Relaxed structures: Ti4PtNiAl6

In Ti4PtNiAl6, every Pt atom was replaced by Ru or Ir. Each began in the structure of Ti4PtNiAl6, and the atoms and the lattice relaxed within its symmetry.

Ti4PtNiAl6 (Imm2), relaxed in HISS:
{"group": "Imm2", "cell": {"a": 3.86, "b": 3.912, "c": 23.662}, "sites": [["Al", "2a", 0, 0, 0.3384], ["Al", "2a", 0, 0, 0.5022], ["Al", "2b", 0, 0.5, 0.2463], ["Al", "2b", 0, 0.5, 0.4212], ["Al", "2b", 0, 0.5, 0.582], ["Al", "2b", 0, 0.5, 0.7474], ["Ni", "2a", 0, 0, 0.9974], ["Pt", "2a", 0, 0, 0.1677], ["Ti", "2a", 0, 0, 0.6653], ["Ti", "2a", 0, 0, 0.8307], ["Ti", "2b", 0, 0.5, 0.0801], ["Ti", "2b", 0, 0.5, 0.9213]]}

Ti4RuNiAl6 (Imm2), relaxed in PBEsol:
{"group": "Imm2", "cell": {"a": 3.808, "b": 3.865, "c": 24.009}, "sites": [["Al", "2a", 0, 0, 0.2529], ["Al", "2a", 0, 0, 0.4187], ["Al", "2a", 0, 0, 0.579], ["Al", "2a", 0, 0, 0.7531], ["Al", "2b", 0, 0.5, 0.1626], ["Al", "2b", 0, 0.5, 0.9988], ["Ni", "2b", 0, 0.5, 0.4991], ["Ru", "2b", 0, 0.5, 0.3352], ["Ti", "2a", 0, 0, 0.0781], ["Ti", "2a", 0, 0, 0.9194], ["Ti", "2b", 0, 0.5, 0.6692], ["Ti", "2b", 0, 0.5, 0.8339]]}

Ti4RuNiAl6 (Imm2), relaxed in HSE06:
{"group": "Imm2", "cell": {"a": 3.813, "b": 3.896, "c": 24.001}, "sites": [["Al", "2a", 0, 0, 0.1623], ["Al", "2a", 0, 0, 0.9985], ["Al", "2b", 0, 0.5, 0.2528], ["Al", "2b", 0, 0.5, 0.4185], ["Al", "2b", 0, 0.5, 0.5794], ["Al", "2b", 0, 0.5, 0.7536], ["Ni", "2a", 0, 0, 0.4996], ["Ru", "2a", 0, 0, 0.3356], ["Ti", "2a", 0, 0, 0.6691], ["Ti", "2a", 0, 0, 0.8333], ["Ti", "2b", 0, 0.5, 0.0789], ["Ti", "2b", 0, 0.5, 0.9183]]}

Ti4RuNiAl6 (Imm2), relaxed in HISS:
{"group": "Imm2", "cell": {"a": 3.798, "b": 3.898, "c": 23.875}, "sites": [["Al", "2a", 0, 0, 0.2527], ["Al", "2a", 0, 0, 0.4185], ["Al", "2a", 0, 0, 0.5794], ["Al", "2a", 0, 0, 0.7538], ["Al", "2b", 0, 0.5, 0.1622], ["Al", "2b", 0, 0.5, 0.9984], ["Ni", "2b", 0, 0.5, 0.5001], ["Ru", "2b", 0, 0.5, 0.3356], ["Ti", "2a", 0, 0, 0.0791], ["Ti", "2a", 0, 0, 0.9182], ["Ti", "2b", 0, 0.5, 0.6688], ["Ti", "2b", 0, 0.5, 0.8332]]}

Ti4IrNiAl6 (Imm2), relaxed in PBEsol:
{"group": "Imm2", "cell": {"a": 3.846, "b": 3.858, "c": 23.859}, "sites": [["Al", "2a", 0, 0, 0.2534], ["Al", "2a", 0, 0, 0.4181], ["Al", "2a", 0, 0, 0.5789], ["Al", "2a", 0, 0, 0.7535], ["Al", "2b", 0, 0.5, 0.1623], ["Al", "2b", 0, 0.5, 0.9985], ["Ir", "2b", 0, 0.5, 0.3346], ["Ni", "2b", 0, 0.5, 0.4991], ["Ti", "2a", 0, 0, 0.078], ["Ti", "2a", 0, 0, 0.9196], ["Ti", "2b", 0, 0.5, 0.6699], ["Ti", "2b", 0, 0.5, 0.8339]]}

Ti4IrNiAl6 (Imm2), relaxed in HSE06:
{"group": "Imm2", "cell": {"a": 3.868, "b": 3.869, "c": 23.873}, "sites": [["Al", "2a", 0, 0, 0.3381], ["Al", "2a", 0, 0, 0.502], ["Al", "2b", 0, 0.5, 0.246], ["Al", "2b", 0, 0.5, 0.421], ["Al", "2b", 0, 0.5, 0.5825], ["Al", "2b", 0, 0.5, 0.7465], ["Ir", "2a", 0, 0, 0.1659], ["Ni", "2a", 0, 0, 0.9991], ["Ti", "2a", 0, 0, 0.6659], ["Ti", "2a", 0, 0, 0.8308], ["Ti", "2b", 0, 0.5, 0.0808], ["Ti", "2b", 0, 0.5, 0.9213]]}

Ti4IrNiAl6 (Imm2), relaxed in HISS:
{"group": "Imm2", "cell": {"a": 3.858, "b": 3.872, "c": 23.717}, "sites": [["Al", "2a", 0, 0, 0.3383], ["Al", "2a", 0, 0, 0.5024], ["Al", "2b", 0, 0.5, 0.2457], ["Al", "2b", 0, 0.5, 0.4211], ["Al", "2b", 0, 0.5, 0.5827], ["Al", "2b", 0, 0.5, 0.7464], ["Ir", "2a", 0, 0, 0.166], ["Ni", "2a", 0, 0, 0.9982], ["Ti", "2a", 0, 0, 0.6656], ["Ti", "2a", 0, 0, 0.8313], ["Ti", "2b", 0, 0.5, 0.0809], ["Ti", "2b", 0, 0.5, 0.9212]]}
